Relaxed structures: Hf3Zr2C5

Films of Hf3Zr2C5 with (010) faces were cut to different thicknesses. Each has the bulk's composition, and bare surfaces. The in-plane lattice was held at the bulk's, and all atoms relaxed.

The (010) surface of Hf3Zr2C5 (Immm), 4.6 Å film, relaxed in PBEsol (GPAW):
20
Lattice="16.3926 0 0 0 3.2799 0 0 0 15.3146" pbc="T T F"
C 1.626 0 6.527
C 14.766 0 6.527
Zr 3.283 1.64 6.544
Zr 13.109 1.64 6.544
C 4.939 0 6.568
C 8.196 0 6.559
C 11.454 0 6.568
Hf 0 1.64 6.552
Hf 6.568 1.64 6.595
Hf 9.824 1.64 6.595
Hf 1.628 0 8.719
Hf 14.764 0 8.719
C 3.258 1.64 8.747
C 13.135 1.64 8.747
Zr 4.913 0 8.771
Hf 8.196 0 8.762
Zr 11.479 0 8.771
C 0 1.64 8.755
C 6.57 1.64 8.788
C 9.823 1.64 8.788

The (010) surface of Hf3Zr2C5 (Immm), 6.9 Å film, relaxed in PBEsol (GPAW):
30
Lattice="16.3926 0 0 0 3.2799 0 0 0 17.6291" pbc="T T F"
C 1.625 0 6.518
C 4.938 0 6.508
C 8.196 0 6.515
C 11.455 0 6.508
C 14.768 0 6.518
Hf 0 1.64 6.598
Zr 3.278 1.64 6.566
Hf 6.567 1.64 6.592
Hf 9.826 1.64 6.592
Zr 13.115 1.64 6.566
Hf 1.638 0 8.815
Zr 4.918 0 8.815
Hf 8.196 0 8.815
Zr 11.475 0 8.815
Hf 14.755 0 8.815
C 0 1.64 8.815
C 3.268 1.64 8.815
C 6.57 1.64 8.815
C 9.823 1.64 8.815
C 13.125 1.64 8.815
Hf 0 1.64 11.031
Hf 6.567 1.64 11.037
Hf 9.826 1.64 11.037
C 1.625 0 11.111
C 4.938 0 11.121
C 8.196 0 11.114
C 11.455 0 11.121
C 14.768 0 11.111
Zr 3.278 1.64 11.063
Zr 13.115 1.64 11.063

The (010) surface of Hf3Zr2C5 (Immm), 9.3 Å film, relaxed in PBEsol (GPAW):
40
Lattice="16.3926 0 0 0 3.2799 0 0 0 19.9437" pbc="T T F"
C 1.624 0 6.493
C 4.94 0 6.489
C 8.196 0 6.502
C 11.452 0 6.489
C 14.768 0 6.493
Hf 0 1.64 6.592
Zr 3.28 1.64 6.559
Hf 6.57 1.64 6.597
Hf 9.823 1.64 6.597
Zr 13.113 1.64 6.559
Hf 1.636 0 8.826
Zr 4.92 0 8.83
Hf 8.196 0 8.846
Zr 11.473 0 8.83
Hf 14.756 0 8.826
C 0 1.64 8.807
C 3.267 1.64 8.795
C 6.57 1.64 8.817
C 9.823 1.64 8.817
C 13.125 1.64 8.795
C 1.627 0 11.127
C 4.929 0 11.148
C 8.196 0 11.136
C 11.463 0 11.148
C 14.766 0 11.127
Hf 0 1.64 11.098
Zr 3.277 1.64 11.114
Hf 6.56 1.64 11.118
Hf 9.832 1.64 11.118
Zr 13.116 1.64 11.114
Hf 1.626 0 13.346
Hf 14.766 0 13.346
Zr 4.917 0 13.384
Hf 8.196 0 13.352
Zr 11.476 0 13.384
C 0 1.64 13.442
C 3.256 1.64 13.455
C 6.572 1.64 13.451
C 9.82 1.64 13.451
C 13.136 1.64 13.455
